Relaxed structures: Mo2SSe2Te

In Mo2SSe2Te, one Se atom in 8 (site 1 of 2) was replaced by As, Br or Sb. All runs used one cell of 24 atoms, in which the atoms and the lattice relaxed.

As substituting for Se (site 1 of 2) in Mo2SSe2Te (P3m1), 1 in 8, relaxed in r2SCAN+D3(BJ) (VASP):
{"group": "P3m1", "cell": {"a": 6.677, "c": 12.837}, "sites": [["As", "1a", 0, 0, 0.8719], ["Mo", "1a", 0, 0, 0.2675], ["Mo", "1b", "1/3", "2/3", 0.7448], ["Mo", "3d", 0.3324, 0.1662, 0.7439], ["Mo", "3d", 0.5001, 0.0003, 0.2676], ["S", "1b", "1/3", "2/3", 0.3807], ["S", "3d", 0.3334, 0.1667, 0.3808], ["Se", "1a", 0, 0, 0.6167], ["Se", "3d", 0.0024, 0.5012, 0.6168], ["Se", "3d", 0.5002, 0.0005, 0.8715], ["Te", "1b", "1/3", "2/3", 0.1196], ["Te", "3d", 0.3328, 0.1664, 0.119]]}

As substituting for Se (site 1 of 2) in Mo2SSe2Te (P3m1), 1 in 8, relaxed in PBE+D3(BJ) (VASP):
{"group": "P3m1", "cell": {"a": 6.624, "c": 12.491}, "sites": [["As", "1a", 0, 0, 0.8793], ["Mo", "1a", 0, 0, 0.2667], ["Mo", "1b", "1/3", "2/3", 0.7465], ["Mo", "3d", 0.3333, 0.1666, 0.7461], ["Mo", "3d", 0.5002, 0.0003, 0.2665], ["S", "1b", "1/3", "2/3", 0.3832], ["S", "3d", 0.3335, 0.1667, 0.3836], ["Se", "1a", 0, 0, 0.6139], ["Se", "3d", 0.0018, 0.5009, 0.6131], ["Se", "3d", 0.5004, 0.0008, 0.8779], ["Te", "1b", "1/3", "2/3", 0.1127], ["Te", "3d", 0.3322, 0.1661, 0.112]]}

Br substituting for Se (site 1 of 2) in Mo2SSe2Te (P3m1), 1 in 8, spin-polarized, relaxed in r2SCAN+D3(BJ) (VASP):
{"group": "P3m1", "cell": {"a": 6.66, "c": 13.098}, "sites": [["Br", "1a", 0, 0, 0.8757], ["Mo", "1a", 0, 0, 0.2692], ["Mo", "1b", "1/3", "2/3", 0.7409], ["Mo", "3d", 0, 0.5, 0.2693], ["Mo", "3d", 0.341, 0.1705, 0.7409], ["S", "1b", "1/3", "2/3", 0.3816], ["S", "3d", 0.3333, 0.1666, 0.3815], ["Se", "1a", 0, 0, 0.6178], ["Se", "3d", 0.0008, 0.5004, 0.8671], ["Se", "3d", 0.5009, 0.0018, 0.6142], ["Te", "1b", "1/3", "2/3", 0.1239], ["Te", "3d", 0.3335, 0.1668, 0.124]]}

Br substituting for Se (site 1 of 2) in Mo2SSe2Te (P3m1), 1 in 8, spin-polarized, relaxed in PBE+D3(BJ) (VASP):
{"group": "P3m1", "cell": {"a": 6.591, "c": 12.813}, "sites": [["Br", "1a", 0, 0, 0.8803], ["Mo", "1a", 0, 0, 0.2693], ["Mo", "1b", "1/3", "2/3", 0.7416], ["Mo", "3d", 0.0003, 0.5001, 0.2693], ["Mo", "3d", 0.3364, 0.1682, 0.7417], ["S", "1b", "1/3", "2/3", 0.3852], ["S", "3d", 0.3333, 0.1667, 0.3849], ["Se", "1a", 0, 0, 0.6121], ["Se", "3d", 0.0008, 0.5004, 0.8727], ["Se", "3d", 0.5012, 0.0024, 0.6105], ["Te", "1b", "1/3", "2/3", 0.1183], ["Te", "3d", 0.3337, 0.1669, 0.1186]]}

Sb substituting for Se (site 1 of 2) in Mo2SSe2Te (P3m1), 1 in 8, relaxed in r2SCAN+D3(BJ) (VASP):
{"group": "P3m1", "cell": {"a": 6.691, "c": 12.997}, "sites": [["Mo", "1a", 0, 0, 0.2699], ["Mo", "1b", "1/3", "2/3", 0.7392], ["Mo", "3d", 0.0002, 0.5001, 0.2716], ["Mo", "3d", 0.3371, 0.1686, 0.7376], ["S", "1b", "1/3", "2/3", 0.3827], ["S", "3d", 0.3324, 0.1662, 0.3824], ["Sb", "1a", 0, 0, 0.8848], ["Se", "1a", 0, 0, 0.6163], ["Se", "3d", 0.0029, 0.5014, 0.6129], ["Se", "3d", 0.5001, 0.0002, 0.8653], ["Te", "1b", "1/3", "2/3", 0.1246], ["Te", "3d", 0.3352, 0.1676, 0.1244]]}

Sb substituting for Se (site 1 of 2) in Mo2SSe2Te (P3m1), 1 in 8, relaxed in PBE+D3(BJ) (VASP):
{"group": "P3m1", "cell": {"a": 6.632, "c": 12.688}, "sites": [["Mo", "1a", 0, 0, 0.2685], ["Mo", "1b", "1/3", "2/3", 0.7416], ["Mo", "3d", 0.0006, 0.5003, 0.2703], ["Mo", "3d", 0.3369, 0.1684, 0.7398], ["S", "1b", "1/3", "2/3", 0.3849], ["S", "3d", 0.3324, 0.1662, 0.3845], ["Sb", "1a", 0, 0, 0.8918], ["Se", "1a", 0, 0, 0.6132], ["Se", "3d", 0.0024, 0.5012, 0.61], ["Se", "3d", 0.5002, 0.0003, 0.8719], ["Te", "1b", "1/3", "2/3", 0.1174], ["Te", "3d", 0.3354, 0.1677, 0.1176]]}
